Relaxed structures: In3GaPAs3

A uniaxial stress strained In3GaPAs3 along [11-20]. Positive strain is tensile. Indices refer to the conventional cell of the ordered crystal (R3m). The atoms and the rest of the lattice relaxed, so that the only stress is the imposed one.

In3GaPAs3 (R3m), -3% uniaxial strain along [11-20], relaxed in PBEsol (Quantum ESPRESSO):
{"group": "Cm", "cell": {"a": 7.34, "b": 4.064, "c": 14.007, "beta": 99.32}, "sites": [["As", "2a", 0.0003, 0.5, 0.4951], ["As", "2a", 0.0063, 0, 0.0146], ["As", "2a", 0.2534, 0, 0.7551], ["Ga", "2a", 0.0648, 0, 0.1921], ["In", "2a", 0.0589, 0.5, 0.6844], ["In", "2a", 0.3058, 0.5, 0.4242], ["In", "2a", 0.3122, 0, 0.9446], ["P", "2a", 0.2482, 0.5, 0.2399]]}

In3GaPAs3 (R3m), -1.5% uniaxial strain along [11-20], relaxed in PBEsol (Quantum ESPRESSO):
{"group": "Cm", "cell": {"a": 7.301, "b": 4.127, "c": 13.984, "beta": 99.64}, "sites": [["As", "2a", 0.0056, 0, 0.014], ["As", "2a", 0.2525, 0, 0.7547], ["As", "2a", 0.4993, 0, 0.495], ["Ga", "2a", 0.0641, 0, 0.1919], ["In", "2a", 0.0604, 0.5, 0.6849], ["In", "2a", 0.3072, 0.5, 0.4248], ["In", "2a", 0.3138, 0, 0.9448], ["P", "2a", 0.2472, 0.5, 0.2399]]}

In3GaPAs3 (R3m), +1.5% uniaxial strain along [11-20], relaxed in PBEsol (Quantum ESPRESSO):
{"group": "Cm", "cell": {"a": 7.216, "b": 4.253, "c": 13.939, "beta": 100.35}, "sites": [["As", "2a", 0.0028, 0.5, 0.5056], ["As", "2a", 0.2497, 0.5, 0.246], ["As", "2a", 0.4967, 0.5, 0.9867], ["Ga", "2a", 0.4358, 0.5, 0.8078], ["In", "2a", 0.1839, 0.5, 0.0545], ["In", "2a", 0.1904, 0, 0.5745], ["In", "2a", 0.4371, 0, 0.3144], ["P", "2a", 0.2536, 0, 0.7605]]}

In3GaPAs3 (R3m), +3% uniaxial strain along [11-20], relaxed in PBEsol (Quantum ESPRESSO):
{"group": "Cm", "cell": {"a": 7.174, "b": 4.316, "c": 13.916, "beta": 100.75}, "sites": [["As", "2a", 0.0023, 0, 0.0129], ["As", "2a", 0.2497, 0, 0.7538], ["As", "2a", 0.4966, 0, 0.4941], ["Ga", "2a", 0.0634, 0, 0.1923], ["In", "2a", 0.0644, 0.5, 0.686], ["In", "2a", 0.3111, 0.5, 0.4259], ["In", "2a", 0.3173, 0, 0.9458], ["P", "2a", 0.2453, 0.5, 0.2393]]}

In3GaPAs3 (R3m), +3% uniaxial strain along [11-20], other dimensions held, relaxed in PBEsol (Quantum ESPRESSO):
{"group": "Cm", "cell": {"a": 7.257, "b": 4.316, "c": 13.962, "beta": 99.98}, "sites": [["As", "2a", 0.0031, 0, 0.0127], ["As", "2a", 0.2497, 0, 0.7536], ["As", "2a", 0.4961, 0, 0.4941], ["Ga", "2a", 0.0633, 0, 0.1921], ["In", "2a", 0.0642, 0.5, 0.686], ["In", "2a", 0.3104, 0.5, 0.4261], ["In", "2a", 0.3177, 0, 0.9457], ["P", "2a", 0.2455, 0.5, 0.2397]]}
